Computed properties of Au3Ag3Sn2 (P-6m2)

Au3Ag3Sn2 was built from Au3Cu3Sn2 (P-6m2; itself made from Au3Sn by substitution) by replacing Cu by Ag.

The geometry is from PBEsol (GPAW, 600 eV cutoff) under symmetry constraints. Values from the machine-learned potential MACE-MPA-0 follow a separate relaxation.

Computing times, on virtual CPUs of a shared server
Method | k-points | One run
PBEsol (GPAW) | 7×7×8 | 2.7 min on 4 CPUs
revTPSS (VASP) | 7×7×8 | not given
MACE-MPA-0 | n/a | under 1 s on 1 CPU
One run is the wall time to compute the 8-atom cell from scratch, at fixed geometry with those k-points, plus any analysis of its bands, orbitals and charges, which differs between methods.

The density of states is a broadened average over interpolated bands, and can be 20% or more from the value at the Fermi level itself.

Method | Formation energy (eV/atom) | Volume per atom (Å³) | Bulk modulus (GPa) | Density of states at E_F (states/eV per atom)
PBEsol | −0.079 | 18.42 | n/a | 0.26
MACE-MPA-0 | −0.058 | 19.59 | 75 | n/a

It has no band gap in PBEsol.

At 0 K, MACE-MPA-0 finds no imaginary vibration in a supercell of 64 atoms.

The crystal is hexagonal, P-6m2 (No. 187), with a = 5.968 Å, c = 4.776 Å. Its sites are Ag 3j (0.0034, 0.5017, 0); Sn 1f (2/3, 1/3, 1/2), 1a (0, 0, 0); Au 3k (0.1702, 0.3404, 1/2).